Relaxed structures: Al2AsSb

A uniaxial stress strained Al2AsSb along [0001]. Positive strain is tensile. The atoms and the rest of the lattice relaxed, so that the only stress is the imposed one.

Al2AsSb (P3m1), -1% uniaxial strain along [0001], relaxed in PBE (Quantum ESPRESSO):
{"group": "P3m1", "cell": {"a": 4.224, "c": 6.881}, "sites": [["Al", "1a", 0, 0, 0.5159], ["Al", "1b", "1/3", "2/3", 0.984], ["As", "1b", "1/3", "2/3", 0.623], ["Sb", "1a", 0, 0, 0.1269]]}

Al2AsSb (P3m1), +1% uniaxial strain along [0001], relaxed in PBE (Quantum ESPRESSO):
{"group": "P3m1", "cell": {"a": 4.208, "c": 7.02}, "sites": [["Al", "1a", 0, 0, 0.5141], ["Al", "1b", "1/3", "2/3", 0.9826], ["As", "1b", "1/3", "2/3", 0.625], ["Sb", "1a", 0, 0, 0.1282]]}

Al2AsSb (P3m1), +2% uniaxial strain along [0001], relaxed in PBE (Quantum ESPRESSO):
{"group": "P3m1", "cell": {"a": 4.201, "c": 7.089}, "sites": [["Al", "1a", 0, 0, 0.5133], ["Al", "1b", "1/3", "2/3", 0.9819], ["As", "1b", "1/3", "2/3", 0.6258], ["Sb", "1a", 0, 0, 0.1287]]}

Al2AsSb (P3m1), +2% uniaxial strain along [0001], other dimensions held, relaxed in PBE (Quantum ESPRESSO):
{"group": "P3m1", "cell": {"a": 4.213, "c": 7.089}, "sites": [["Al", "1a", 0, 0, 0.5134], ["Al", "1b", "1/3", "2/3", 0.9822], ["As", "1b", "1/3", "2/3", 0.6257], ["Sb", "1a", 0, 0, 0.1284]]}
